Crystal record: Ta2Co3Ag (R-3m)

Ta2Co3Ag was built from Ti2Co3Ag (R-3m; itself made from TiCo2 by substitution) by replacing Ti by Ta.

We optimised the atoms and lattice with plane-wave PBE in GPAW, keeping the symmetry. For comparison we relaxed it with the machine-learned potential MACE-MPA-0.

Computing times, on virtual CPUs of a shared server
Method | k-points | One run
PBE (GPAW) | 9×9×9 | 89 s on 6 CPUs
MACE-MPA-0 | n/a | under 1 s on 1 CPU
One run is the wall time to compute the 6-atom cell from scratch, at fixed geometry with those k-points, plus any analysis of its bands, orbitals and charges, which differs between methods.

A machine-learned potential finds that this structure, once disturbed, distorts and gains at least 17 meV per atom. The density of states is a broadened average over interpolated bands, and can be 20% or more from the value at the Fermi level itself. The properties listed below are for a state with no moment on Co.

The crystal is trigonal (R-3m). Its primitive cell in POSCAR format:
Ta2Co3Ag
1.0
2.4436 1.4108 4.0307
-2.4436 1.4108 4.0307
0 -2.8216 4.0307
Ta Co Ag
2 3 1
Direct
0.3785 0.3785 0.3785
0.6215 0.6215 0.6215
0 0.5 0
0.5 0 0
0 0 0.5
0 0 0

Method | Formation energy (eV/atom) | Volume per atom (Å³) | Bulk modulus (GPa) | Density of states at E_F (states/eV per atom)
PBE | 0.146 | 13.90 | n/a | 1.28
MACE-MPA-0 | 0.150 | 13.94 | 207 | n/a

It has no band gap in PBE, and the states at the Fermi level are mainly Co d and Ta d.

At 0 K, MACE-MPA-0 finds it unstable, with imaginary vibration at the zone centre (down to 46i cm⁻¹). In PBE it is unstable against its elements.